Relaxed structures: ZrRhPdAu

A uniaxial stress strained ZrRhPdAu along [010]. Positive strain is tensile. Indices refer to the conventional cell of the ordered crystal (Pmmm). On the tetragonal axes of the simpler crystal in which Zr and Rh aren't told apart, [010] is of the type <100>. The atoms and the rest of the lattice relaxed, so that the only stress is the imposed one.

ZrRhPdAu (Pmmm), relaxed in SOGGA (VASP):
{"group": "Pmmm", "cell": {"a": 3.798, "b": 3.98, "c": 4.172}, "sites": [["Au", "1g", 0, 0.5, 0.5], ["Pd", "1d", 0.5, 0, 0.5], ["Rh", "1f", 0.5, 0.5, 0], ["Zr", "1a", 0, 0, 0]]}

ZrRhPdAu (Pmmm), relaxed in rev-vdW-DF2 (CP2K):
{"group": "Pmmm", "cell": {"a": 3.85, "b": 4.032, "c": 4.233}, "sites": [["Au", "1g", 0, 0.5, 0.5], ["Pd", "1d", 0.5, 0, 0.5], ["Rh", "1f", 0.5, 0.5, 0], ["Zr", "1a", 0, 0, 0]]}

ZrRhPdAu (Pmmm), -1.6% uniaxial strain along [010], relaxed in r2SCAN (our DFT code):
{"group": "Pmmm", "cell": {"a": 3.856, "b": 3.955, "c": 4.252}, "sites": [["Au", "1g", 0, 0.5, 0.5], ["Pd", "1d", 0.5, 0, 0.5], ["Rh", "1f", 0.5, 0.5, 0], ["Zr", "1a", 0, 0, 0]]}

ZrRhPdAu (Pmmm), -1.6% uniaxial strain along [010], relaxed in PBEsol (our DFT code):
{"group": "Pmmm", "cell": {"a": 3.838, "b": 3.929, "c": 4.207}, "sites": [["Au", "1g", 0, 0.5, 0.5], ["Pd", "1d", 0.5, 0, 0.5], ["Rh", "1f", 0.5, 0.5, 0], ["Zr", "1a", 0, 0, 0]]}

ZrRhPdAu (Pmmm), -1.6% uniaxial strain along [010], relaxed in SOGGA (VASP):
{"group": "Pmmm", "cell": {"a": 3.827, "b": 3.916, "c": 4.189}, "sites": [["Au", "1g", 0, 0.5, 0.5], ["Pd", "1d", 0.5, 0, 0.5], ["Rh", "1f", 0.5, 0.5, 0], ["Zr", "1a", 0, 0, 0]]}

ZrRhPdAu (Pmmm), -1.6% uniaxial strain along [010], relaxed in r2SCAN+SOC (our DFT code):
{"group": "Pmmm", "cell": {"a": 3.858, "b": 3.951, "c": 4.244}, "sites": [["Au", "1g", 0, 0.5, 0.5], ["Pd", "1d", 0.5, 0, 0.5], ["Rh", "1f", 0.5, 0.5, 0], ["Zr", "1a", 0, 0, 0]]}

ZrRhPdAu (Pmmm), -1.6% uniaxial strain along [010], relaxed in HSE06 (our DFT code):
{"group": "Pmmm", "cell": {"a": 3.831, "b": 3.935, "c": 4.267}, "sites": [["Au", "1g", 0, 0.5, 0.5], ["Pd", "1d", 0.5, 0, 0.5], ["Rh", "1f", 0.5, 0.5, 0], ["Zr", "1a", 0, 0, 0]]}

ZrRhPdAu (Pmmm), -0.8% uniaxial strain along [010], relaxed in r2SCAN (our DFT code):
{"group": "Pmmm", "cell": {"a": 3.841, "b": 3.987, "c": 4.242}, "sites": [["Au", "1g", 0, 0.5, 0.5], ["Pd", "1d", 0.5, 0, 0.5], ["Rh", "1f", 0.5, 0.5, 0], ["Zr", "1a", 0, 0, 0]]}

ZrRhPdAu (Pmmm), -0.8% uniaxial strain along [010], relaxed in PBEsol (our DFT code):
{"group": "Pmmm", "cell": {"a": 3.823, "b": 3.961, "c": 4.199}, "sites": [["Au", "1g", 0, 0.5, 0.5], ["Pd", "1d", 0.5, 0, 0.5], ["Rh", "1f", 0.5, 0.5, 0], ["Zr", "1a", 0, 0, 0]]}

ZrRhPdAu (Pmmm), -0.8% uniaxial strain along [010], relaxed in SOGGA (VASP):
{"group": "Pmmm", "cell": {"a": 3.812, "b": 3.948, "c": 4.18}, "sites": [["Au", "1g", 0, 0.5, 0.5], ["Pd", "1d", 0.5, 0, 0.5], ["Rh", "1f", 0.5, 0.5, 0], ["Zr", "1a", 0, 0, 0]]}

ZrRhPdAu (Pmmm), -0.8% uniaxial strain along [010], relaxed in r2SCAN+SOC (our DFT code):
{"group": "Pmmm", "cell": {"a": 3.844, "b": 3.983, "c": 4.234}, "sites": [["Au", "1g", 0, 0.5, 0.5], ["Pd", "1d", 0.5, 0, 0.5], ["Rh", "1f", 0.5, 0.5, 0], ["Zr", "1a", 0, 0, 0]]}

ZrRhPdAu (Pmmm), -0.8% uniaxial strain along [010], relaxed in HSE06 (our DFT code):
{"group": "Pmmm", "cell": {"a": 3.818, "b": 3.967, "c": 4.257}, "sites": [["Au", "1g", 0, 0.5, 0.5], ["Pd", "1d", 0.5, 0, 0.5], ["Rh", "1f", 0.5, 0.5, 0], ["Zr", "1a", 0, 0, 0]]}

ZrRhPdAu (Pmmm), +0.8% uniaxial strain along [010], relaxed in r2SCAN (our DFT code):
{"group": "Pmmm", "cell": {"a": 3.815, "b": 4.052, "c": 4.224}, "sites": [["Au", "1g", 0, 0.5, 0.5], ["Pd", "1d", 0.5, 0, 0.5], ["Rh", "1f", 0.5, 0.5, 0], ["Zr", "1a", 0, 0, 0]]}

ZrRhPdAu (Pmmm), +0.8% uniaxial strain along [010], relaxed in PBEsol (our DFT code):
{"group": "Pmmm", "cell": {"a": 3.796, "b": 4.025, "c": 4.182}, "sites": [["Au", "1g", 0, 0.5, 0.5], ["Pd", "1d", 0.5, 0, 0.5], ["Rh", "1f", 0.5, 0.5, 0], ["Zr", "1a", 0, 0, 0]]}

ZrRhPdAu (Pmmm), +0.8% uniaxial strain along [010], relaxed in SOGGA (VASP):
{"group": "Pmmm", "cell": {"a": 3.785, "b": 4.011, "c": 4.164}, "sites": [["Au", "1g", 0, 0.5, 0.5], ["Pd", "1d", 0.5, 0, 0.5], ["Rh", "1f", 0.5, 0.5, 0], ["Zr", "1a", 0, 0, 0]]}

ZrRhPdAu (Pmmm), +0.8% uniaxial strain along [010], relaxed in r2SCAN+SOC (our DFT code):
{"group": "Pmmm", "cell": {"a": 3.819, "b": 4.047, "c": 4.214}, "sites": [["Au", "1g", 0, 0.5, 0.5], ["Pd", "1d", 0.5, 0, 0.5], ["Rh", "1f", 0.5, 0.5, 0], ["Zr", "1a", 0, 0, 0]]}

ZrRhPdAu (Pmmm), +0.8% uniaxial strain along [010], relaxed in HSE06 (our DFT code):
{"group": "Pmmm", "cell": {"a": 3.792, "b": 4.031, "c": 4.238}, "sites": [["Au", "1g", 0, 0.5, 0.5], ["Pd", "1d", 0.5, 0, 0.5], ["Rh", "1f", 0.5, 0.5, 0], ["Zr", "1a", 0, 0, 0]]}

ZrRhPdAu (Pmmm), +1.6% uniaxial strain along [010], relaxed in r2SCAN (our DFT code):
{"group": "Pmmm", "cell": {"a": 3.803, "b": 4.084, "c": 4.215}, "sites": [["Au", "1g", 0, 0.5, 0.5], ["Pd", "1d", 0.5, 0, 0.5], ["Rh", "1f", 0.5, 0.5, 0], ["Zr", "1a", 0, 0, 0]]}

ZrRhPdAu (Pmmm), +1.6% uniaxial strain along [010], relaxed in PBEsol (our DFT code):
{"group": "Pmmm", "cell": {"a": 3.783, "b": 4.057, "c": 4.174}, "sites": [["Au", "1g", 0, 0.5, 0.5], ["Pd", "1d", 0.5, 0, 0.5], ["Rh", "1f", 0.5, 0.5, 0], ["Zr", "1a", 0, 0, 0]]}

ZrRhPdAu (Pmmm), +1.6% uniaxial strain along [010], relaxed in SOGGA (VASP):
{"group": "Pmmm", "cell": {"a": 3.772, "b": 4.043, "c": 4.157}, "sites": [["Au", "1g", 0, 0.5, 0.5], ["Pd", "1d", 0.5, 0, 0.5], ["Rh", "1f", 0.5, 0.5, 0], ["Zr", "1a", 0, 0, 0]]}

ZrRhPdAu (Pmmm), +1.6% uniaxial strain along [010], relaxed in LDA (GPAW):
{"group": "Pmmm", "cell": {"a": 3.763, "b": 4.028, "c": 4.147}, "sites": [["Au", "1g", 0, 0.5, 0.5], ["Pd", "1d", 0.5, 0, 0.5], ["Rh", "1f", 0.5, 0.5, 0], ["Zr", "1a", 0, 0, 0]]}

ZrRhPdAu (Pmmm), +1.6% uniaxial strain along [010], relaxed in r2SCAN+SOC (our DFT code):
{"group": "Pmmm", "cell": {"a": 3.808, "b": 4.08, "c": 4.205}, "sites": [["Au", "1g", 0, 0.5, 0.5], ["Pd", "1d", 0.5, 0, 0.5], ["Rh", "1f", 0.5, 0.5, 0], ["Zr", "1a", 0, 0, 0]]}

ZrRhPdAu (Pmmm), +1.6% uniaxial strain along [010], relaxed in HSE06 (our DFT code):
{"group": "Pmmm", "cell": {"a": 3.781, "b": 4.063, "c": 4.229}, "sites": [["Au", "1g", 0, 0.5, 0.5], ["Pd", "1d", 0.5, 0, 0.5], ["Rh", "1f", 0.5, 0.5, 0], ["Zr", "1a", 0, 0, 0]]}

ZrRhPdAu (Pmmm), +1.6% uniaxial strain along [010], relaxed in rev-vdW-DF2 (CP2K):
{"group": "Pmmm", "cell": {"a": 3.824, "b": 4.096, "c": 4.216}, "sites": [["Au", "1g", 0, 0.5, 0.5], ["Pd", "1d", 0.5, 0, 0.5], ["Rh", "1f", 0.5, 0.5, 0], ["Zr", "1a", 0, 0, 0]]}

ZrRhPdAu (Pmmm), +1.6% uniaxial strain along [010], other dimensions held, relaxed in r2SCAN (our DFT code):
{"group": "Pmmm", "cell": {"a": 3.827, "b": 4.084, "c": 4.233}, "sites": [["Au", "1g", 0, 0.5, 0.5], ["Pd", "1d", 0.5, 0, 0.5], ["Rh", "1f", 0.5, 0.5, 0], ["Zr", "1a", 0, 0, 0]]}

ZrRhPdAu (Pmmm), +1.6% uniaxial strain along [010], other dimensions held, relaxed in PBEsol (our DFT code):
{"group": "Pmmm", "cell": {"a": 3.809, "b": 4.057, "c": 4.19}, "sites": [["Au", "1g", 0, 0.5, 0.5], ["Pd", "1d", 0.5, 0, 0.5], ["Rh", "1f", 0.5, 0.5, 0], ["Zr", "1a", 0, 0, 0]]}

ZrRhPdAu (Pmmm), +1.6% uniaxial strain along [010], other dimensions held, relaxed in SOGGA (VASP):
{"group": "Pmmm", "cell": {"a": 3.798, "b": 4.043, "c": 4.172}, "sites": [["Au", "1g", 0, 0.5, 0.5], ["Pd", "1d", 0.5, 0, 0.5], ["Rh", "1f", 0.5, 0.5, 0], ["Zr", "1a", 0, 0, 0]]}

ZrRhPdAu (Pmmm), +1.6% uniaxial strain along [010], other dimensions held, relaxed in r2SCAN+SOC (our DFT code):
{"group": "Pmmm", "cell": {"a": 3.831, "b": 4.08, "c": 4.224}, "sites": [["Au", "1g", 0, 0.5, 0.5], ["Pd", "1d", 0.5, 0, 0.5], ["Rh", "1f", 0.5, 0.5, 0], ["Zr", "1a", 0, 0, 0]]}

ZrRhPdAu (Pmmm), +1.6% uniaxial strain along [010], other dimensions held, relaxed in HSE06 (our DFT code):
{"group": "Pmmm", "cell": {"a": 3.805, "b": 4.063, "c": 4.247}, "sites": [["Au", "1g", 0, 0.5, 0.5], ["Pd", "1d", 0.5, 0, 0.5], ["Rh", "1f", 0.5, 0.5, 0], ["Zr", "1a", 0, 0, 0]]}
